Magnetic moments of KMgNiF6 (Imma)

The starting structure is that of RbMgCoF6 (Imma), with Co replaced by Ni, and Rb replaced by K.

VASP relaxed the atoms and the lattice in PBE+U, with PBE PAW potentials (F, Mg, K_sv, Ni_pv), a 520 eV cutoff, Gaussian smearing of 0.05 eV, U = 6.2 eV on Ni d and 4×4×4 k-points along the computed cell's own vectors. r2SCAN was run once at that geometry, with no U, from the same starting spins. The spins are collinear and spin–orbit coupling is left out, so no moment has an orbital part. An atom's moment is the part within a sphere round it, so the atoms' moments needn't add up to the cell's. In a test, such moments on V to Ni lay typically 0.2 to 0.4 μB from measured ordered moments. In a test, a search of spin orders like the one below ended with antiparallel spins for three in four known antiferromagnets, and with parallel ones for seven in eight ferromagnets.

Computing times, on virtual CPUs of a shared Intel Xeon server
Method | k-points | Work | Runs | Total CPU time
PBE+U (VASP) | 4×4×4 | 1 cell of 18 atoms, relaxed | 20 | 17 h
r2SCAN (VASP) | 4×4×4 | 1 cell of 18 atoms, fixed geometry | 1 | 2 h
A total includes any relaxation, mostly from another method's geometry, and further runs for band edges, spin states, other properties or references, whose cells and meshes can differ.

A machine-learned potential finds that the relaxed structure, once disturbed, distorts and gains about 8 meV per atom or more. The PBE+U formation energy is against the pure elements, each relaxed by the same method but with no U on Ni. It includes the fitted corrections of Wang et al. (2021) that the Materials Project uses: −0.462 eV for each F and −2.541 eV for each Ni. In a test on known compounds, such values lay typically 0.05 eV per atom from measured enthalpies, and over 0.18 in one case of ten. It doesn't show whether the crystal is stable against other compounds.

Property | Method and value
Net spin moment of the 18-atom cell | PBE+U gives 0.00 μB, r2SCAN gives 0.00 μB
Formation energy | PBE+U gives −2.850 eV/atom
Volume | PBE+U gives 14.88 Å³ per atom

In PBE+U the state given has antiparallel spins that cancel, and a gap at the computed k-points. Its spins started with sizes of 3 μB on Ni. The crystal was first relaxed from a start with parallel spins, and one other pattern of signs was then tried at that geometry. That lay 97 meV per atom of Ni below the first state, so it was relaxed in its turn and is the one given. The first had parallel spins, with a net moment of 6.00 μB for this cell. An order that wasn't tried may lie lower. The same was done from low starting moments on Ni, which ended 8 meV per atom higher, with up to 1.0 μB on Ni. The relaxation kept the symmetry of the atoms and their starting spins. Any distortions of under 0.02 Å were then averaged out.

The crystal is orthorhombic (Imma). Its 18-atom cell in extended XYZ format, in Å:
18
Lattice="-3.5729 3.6759 5.0999 3.5729 -3.6758 5.0999 3.5729 3.6758 -5.0999" pbc="T T T"
F 0 5.514 0.641
F 3.573 1.838 1.76
F 2.21 3.323 3.843
F 1.363 4.029 -1.257
F -2.21 3.323 3.843
F 2.21 0.353 3.843
F 3.573 -1.838 4.458
F 0 1.838 3.34
F 1.363 0.353 1.257
F 2.21 -0.353 6.356
F 5.783 0.353 1.257
F 1.363 3.323 1.257
Mg -1.786 1.838 2.55
Mg 1.786 1.838 2.55
K 0 1.838 6.139
K 3.573 1.838 -1.039
Ni 0 3.676 0
Ni 0 0 0

Spin moments in μB, in the same order of atoms:
PBE+U: 0.00 0.00 −0.11 0.11 −0.11 0.11 0.00 0.00 −0.11 0.11 −0.11 0.11 0.00 0.00 0.00 0.00 2.33 −2.33
r2SCAN: 0.00 0.00 −0.13 0.13 −0.13 0.13 0.00 0.00 −0.13 0.13 −0.13 0.13 0.00 0.00 0.00 0.00 2.19 −2.19